Computed properties of La2CoIr5Rh4 (Immm)

This crystal was modelled from LaIr3Rh2 (P6/mmm) by replacing 16.7% of the Ir by Co in an ordered pattern.

Method
We optimised the atoms and lattice with plane-wave PBEsol in VASP, keeping the symmetry. For comparison we relaxed it with the machine-learned potential MACE-MPA-0.

Computing times, on virtual CPUs of a shared Intel Xeon server
Method | k-points | One run
PBEsol (VASP) | 6×6×6 | not given
MACE-MPA-0 | n/a | under 1 s on 1 CPU
PBEsol+DMFT (w2dynamics) | 8×8×8 | 17 min on 16 CPUs
One run is the wall time to compute the 12-atom cell from scratch, at fixed geometry with those k-points, plus any analysis of its bands, orbitals and charges, which differs between methods. DMFT's k-points and times are for primitive cells, which can have fewer atoms, and one run covers its bands and all the iterations of its loop.

A machine-learned potential finds that this structure, once disturbed, distorts and gains at least 7 meV per atom. The density of states is a broadened average over interpolated bands, and can be 20% or more from the value at the Fermi level itself. The spins were started parallel, and another order may lie lower.

Structure
The crystal is orthorhombic (Immm). Its primitive cell in fractional coordinates:
a, b, c = 5.305, 6.718, 6.718 Å; α, β, γ = 100.94°, 113.26°, 66.74°
Rh 0.659 0.3369 0.655
Rh 0.659 0.845 0.1631
Rh 0.341 0.1631 0.845
Rh 0.341 0.655 0.3369
La 0 0.9967 0.9967
La 0 0.5033 0.5033
Co 0.5 0.25 0.25
Ir 0.5 0.75 0.75
Ir 0.0031 0.4945 0.0055
Ir 0.9969 0.0055 0.4945
Ir 0.5078 0.4945 0.0055
Ir 0.4922 0.0055 0.4945

Properties
Property | Method and value
Formation energy (eV/atom) | PBEsol gives −0.270, MACE-MPA-0 gives −0.311
Spin moment per atom (μB) | PBEsol gives 0.12
Volume per atom (Å³) | PBEsol gives 16.83, MACE-MPA-0 gives 17.59
Density of states within 0.4 eV of E_F (states/eV per atom) | PBEsol gives 1.32

It has no band gap in PBEsol, and the states at the Fermi level are mainly Rh d and Ir d. Dynamical mean-field theory (PBEsol+DMFT in w2dynamics; U = 7.3 eV and J = 0.88 eV on Co d; U = 4.5 eV and J = 0.67 eV on Rh d; no 4f states) describes the paramagnet at 600 K. Such results depend on U and J. The paramagnet is a Fermi liquid. It has a mass enhancement of 1.3 and unscreened d moments of up to 0.9 μB.

Stability
At 0 K, MACE-MPA-0 finds it unstable, with imaginary vibration at the zone centre (down to 53i cm⁻¹).